Relaxed structures: Sc4InGaN2

In Sc4InGaN2, one N atom in 8 was replaced by S or Se. All runs used one cell of 32 atoms, in which the atoms and the lattice relaxed.

Sc4InGaN2 (P-6m2), relaxed in r2SCAN+SOC (our DFT code):
{"group": "P-6m2", "cell": {"a": 3.247, "c": 14.393}, "sites": [["Ga", "1d", "1/3", "2/3", 0.5], ["In", "1a", 0, 0, 0], ["N", "2i", "2/3", "1/3", 0.2572], ["Sc", "2g", 0, 0, 0.3435], ["Sc", "2h", "1/3", "2/3", 0.1748]]}

Sc4InGaN2 (P-6m2), relaxed in MS-B86bl (VASP):
{"group": "P-6m2", "cell": {"a": 3.269, "c": 14.469}, "sites": [["Ga", "1d", "1/3", "2/3", 0.5], ["In", "1a", 0, 0, 0], ["N", "2i", "2/3", "1/3", 0.2566], ["Sc", "2g", 0, 0, 0.3433], ["Sc", "2h", "1/3", "2/3", 0.1732]]}

S substituting for N in Sc4InGaN2 (P-6m2), 1 in 8, relaxed in r2SCAN (our DFT code):
{"group": "P3m1", "cell": {"a": 6.583, "c": 14.419}, "sites": [["Ga", "1b", "1/3", "2/3", 0.5057], ["Ga", "3d", 0.3672, 0.1836, 0.5009], ["In", "1c", "2/3", "1/3", 0.9938], ["In", "3d", 0.1681, 0.3361, 0.9991], ["N", "1a", 0, 0, 0.7411], ["N", "3d", 0.001, 0.5005, 0.7432], ["N", "3d", 0.0015, 0.5007, 0.2571], ["S", "1a", 0, 0, 0.259], ["Sc", "1b", "1/3", "2/3", 0.1766], ["Sc", "1b", "1/3", "2/3", 0.8236], ["Sc", "1c", "2/3", "1/3", 0.3389], ["Sc", "1c", "2/3", "1/3", 0.6615], ["Sc", "3d", 0.1666, 0.3333, 0.6557], ["Sc", "3d", 0.1784, 0.3569, 0.3505], ["Sc", "3d", 0.3315, 0.1658, 0.8247], ["Sc", "3d", 0.3578, 0.1789, 0.1688]]}

S substituting for N in Sc4InGaN2 (P-6m2), 1 in 8, relaxed in PBEsol (our DFT code):
{"group": "P3m1", "cell": {"a": 6.509, "c": 14.395}, "sites": [["Ga", "1b", "1/3", "2/3", 0.5056], ["Ga", "3d", 0.355, 0.1775, 0.5008], ["In", "1c", "2/3", "1/3", 0.994], ["In", "3d", 0.1679, 0.3358, 0.9992], ["N", "1a", 0, 0, 0.7421], ["N", "3d", 0.0007, 0.5003, 0.7433], ["N", "3d", 0.0012, 0.5006, 0.257], ["S", "1a", 0, 0, 0.2581], ["Sc", "1b", "1/3", "2/3", 0.1763], ["Sc", "1b", "1/3", "2/3", 0.8238], ["Sc", "1c", "2/3", "1/3", 0.3395], ["Sc", "1c", "2/3", "1/3", 0.6608], ["Sc", "3d", 0.1666, 0.3331, 0.6575], ["Sc", "3d", 0.1785, 0.3569, 0.3485], ["Sc", "3d", 0.3321, 0.166, 0.8244], ["Sc", "3d", 0.358, 0.179, 0.1693]]}

S substituting for N in Sc4InGaN2 (P-6m2), 1 in 8, relaxed in r2SCAN+SOC (our DFT code):
{"group": "P3m1", "cell": {"a": 6.583, "c": 14.413}, "sites": [["Ga", "1b", "1/3", "2/3", 0.5057], ["Ga", "3d", 0.3683, 0.1841, 0.5009], ["In", "1c", "2/3", "1/3", 0.9938], ["In", "3d", 0.1681, 0.3361, 0.9991], ["N", "1a", 0, 0, 0.7411], ["N", "3d", 0.0012, 0.5006, 0.7433], ["N", "3d", 0.0016, 0.5008, 0.257], ["S", "1a", 0, 0, 0.2589], ["Sc", "1b", "1/3", "2/3", 0.1765], ["Sc", "1b", "1/3", "2/3", 0.8237], ["Sc", "1c", "2/3", "1/3", 0.3388], ["Sc", "1c", "2/3", "1/3", 0.6616], ["Sc", "3d", 0.1666, 0.3332, 0.6557], ["Sc", "3d", 0.1784, 0.3568, 0.3505], ["Sc", "3d", 0.3315, 0.1657, 0.8248], ["Sc", "3d", 0.3578, 0.1789, 0.1687]]}

S substituting for N in Sc4InGaN2 (P-6m2), 1 in 8, relaxed in MS-B86bl (VASP):
{"group": "P3m1", "cell": {"a": 6.625, "c": 14.509}, "sites": [["Ga", "1b", "1/3", "2/3", 0.5053], ["Ga", "3d", 0.3647, 0.1823, 0.5022], ["In", "1c", "2/3", "1/3", 0.9935], ["In", "3d", 0.1686, 0.3373, 0.9988], ["N", "1a", 0, 0, 0.7413], ["N", "3d", 0.0011, 0.5005, 0.7431], ["N", "3d", 0.0014, 0.5007, 0.2571], ["S", "1a", 0, 0, 0.258], ["Sc", "1b", "1/3", "2/3", 0.1755], ["Sc", "1b", "1/3", "2/3", 0.8244], ["Sc", "1c", "2/3", "1/3", 0.3402], ["Sc", "1c", "2/3", "1/3", 0.6608], ["Sc", "3d", 0.1666, 0.3332, 0.6552], ["Sc", "3d", 0.1776, 0.3553, 0.3508], ["Sc", "3d", 0.3321, 0.1661, 0.8252], ["Sc", "3d", 0.358, 0.179, 0.1679]]}

S substituting for N in Sc4InGaN2 (P-6m2), 1 in 8, relaxed in HSE06 (our DFT code):
{"group": "P3m1", "cell": {"a": 6.569, "c": 14.444}, "sites": [["Ga", "1b", "1/3", "2/3", 0.5052], ["Ga", "3d", 0.3598, 0.1799, 0.5008], ["In", "1c", "2/3", "1/3", 0.9942], ["In", "3d", 0.1679, 0.3358, 0.9992], ["N", "1a", 0, 0, 0.7423], ["N", "3d", 0.0008, 0.5004, 0.7437], ["N", "3d", 0.0014, 0.5007, 0.2567], ["S", "1a", 0, 0, 0.2578], ["Sc", "1b", "1/3", "2/3", 0.1761], ["Sc", "1b", "1/3", "2/3", 0.8243], ["Sc", "1c", "2/3", "1/3", 0.339], ["Sc", "1c", "2/3", "1/3", 0.6611], ["Sc", "3d", 0.1666, 0.3332, 0.6569], ["Sc", "3d", 0.1782, 0.3564, 0.3486], ["Sc", "3d", 0.3321, 0.166, 0.8251], ["Sc", "3d", 0.3578, 0.1789, 0.1689]]}

Se substituting for N in Sc4InGaN2 (P-6m2), 1 in 8, relaxed in r2SCAN (our DFT code):
{"group": "P3m1", "cell": {"a": 6.618, "c": 14.429}, "sites": [["Ga", "1b", "1/3", "2/3", 0.5081], ["Ga", "3d", 0.3725, 0.1862, 0.5013], ["In", "1c", "2/3", "1/3", 0.9911], ["In", "3d", 0.1688, 0.3376, 0.9987], ["N", "1a", 0, 0, 0.7408], ["N", "3d", 0.0013, 0.5006, 0.7432], ["N", "3d", 0.0018, 0.5009, 0.2571], ["Sc", "1b", "1/3", "2/3", 0.1774], ["Sc", "1b", "1/3", "2/3", 0.8231], ["Sc", "1c", "2/3", "1/3", 0.338], ["Sc", "1c", "2/3", "1/3", 0.6625], ["Sc", "3d", 0.1665, 0.333, 0.6558], ["Sc", "3d", 0.1817, 0.3633, 0.3532], ["Sc", "3d", 0.3312, 0.1656, 0.8243], ["Sc", "3d", 0.3652, 0.1826, 0.1664], ["Se", "1a", 0, 0, 0.2588]]}

Se substituting for N in Sc4InGaN2 (P-6m2), 1 in 8, relaxed in PBEsol (our DFT code):
{"group": "P3m1", "cell": {"a": 6.546, "c": 14.4}, "sites": [["Ga", "1b", "1/3", "2/3", 0.5081], ["Ga", "3d", 0.3628, 0.1814, 0.5012], ["In", "1c", "2/3", "1/3", 0.9914], ["In", "3d", 0.1684, 0.3368, 0.9988], ["N", "1a", 0, 0, 0.7416], ["N", "3d", 0.0009, 0.5005, 0.7433], ["N", "3d", 0.0014, 0.5007, 0.257], ["Sc", "1b", "1/3", "2/3", 0.177], ["Sc", "1b", "1/3", "2/3", 0.8233], ["Sc", "1c", "2/3", "1/3", 0.3384], ["Sc", "1c", "2/3", "1/3", 0.662], ["Sc", "3d", 0.1665, 0.333, 0.6575], ["Sc", "3d", 0.182, 0.364, 0.3513], ["Sc", "3d", 0.3316, 0.1658, 0.824], ["Sc", "3d", 0.3655, 0.1827, 0.167], ["Se", "1a", 0, 0, 0.2582]]}

Se substituting for N in Sc4InGaN2 (P-6m2), 1 in 8, relaxed in r2SCAN+SOC (our DFT code):
{"group": "P3m1", "cell": {"a": 6.618, "c": 14.424}, "sites": [["Ga", "1b", "1/3", "2/3", 0.5081], ["Ga", "3d", 0.3725, 0.1862, 0.5012], ["In", "1c", "2/3", "1/3", 0.9912], ["In", "3d", 0.1688, 0.3376, 0.9987], ["N", "1a", 0, 0, 0.7409], ["N", "3d", 0.0013, 0.5006, 0.7433], ["N", "3d", 0.0018, 0.5009, 0.2571], ["Sc", "1b", "1/3", "2/3", 0.1773], ["Sc", "1b", "1/3", "2/3", 0.8231], ["Sc", "1c", "2/3", "1/3", 0.3379], ["Sc", "1c", "2/3", "1/3", 0.6625], ["Sc", "3d", 0.1665, 0.3329, 0.6559], ["Sc", "3d", 0.1817, 0.3633, 0.3532], ["Sc", "3d", 0.3311, 0.1656, 0.8244], ["Sc", "3d", 0.3652, 0.1826, 0.1663], ["Se", "1a", 0, 0, 0.2588]]}

Se substituting for N in Sc4InGaN2 (P-6m2), 1 in 8, relaxed in MS-B86bl (VASP):
{"group": "P3m1", "cell": {"a": 6.659, "c": 14.511}, "sites": [["Ga", "1b", "1/3", "2/3", 0.508], ["Ga", "3d", 0.3668, 0.1834, 0.5026], ["In", "1c", "2/3", "1/3", 0.9911], ["In", "3d", 0.1693, 0.3387, 0.9984], ["N", "1a", 0, 0, 0.7415], ["N", "3d", 0.0011, 0.5006, 0.7434], ["N", "3d", 0.0012, 0.5006, 0.2566], ["Sc", "1b", "1/3", "2/3", 0.1756], ["Sc", "1b", "1/3", "2/3", 0.8244], ["Sc", "1c", "2/3", "1/3", 0.3389], ["Sc", "1c", "2/3", "1/3", 0.6618], ["Sc", "3d", 0.1664, 0.3327, 0.656], ["Sc", "3d", 0.1814, 0.3628, 0.3531], ["Sc", "3d", 0.332, 0.166, 0.8253], ["Sc", "3d", 0.3639, 0.182, 0.1648], ["Se", "1a", 0, 0, 0.2581]]}

Se substituting for N in Sc4InGaN2 (P-6m2), 1 in 8, relaxed in HSE06 (our DFT code):
{"group": "P3m1", "cell": {"a": 6.605, "c": 14.453}, "sites": [["Ga", "1b", "1/3", "2/3", 0.5075], ["Ga", "3d", 0.3659, 0.1829, 0.5012], ["In", "1c", "2/3", "1/3", 0.9916], ["In", "3d", 0.1685, 0.3369, 0.9988], ["N", "1a", 0, 0, 0.7418], ["N", "3d", 0.0009, 0.5005, 0.7437], ["N", "3d", 0.0016, 0.5008, 0.2567], ["Sc", "1b", "1/3", "2/3", 0.1768], ["Sc", "1b", "1/3", "2/3", 0.8237], ["Sc", "1c", "2/3", "1/3", 0.3381], ["Sc", "1c", "2/3", "1/3", 0.6622], ["Sc", "3d", 0.1665, 0.3331, 0.657], ["Sc", "3d", 0.1816, 0.3632, 0.3514], ["Sc", "3d", 0.3316, 0.1658, 0.8248], ["Sc", "3d", 0.3652, 0.1826, 0.1666], ["Se", "1a", 0, 0, 0.2579]]}
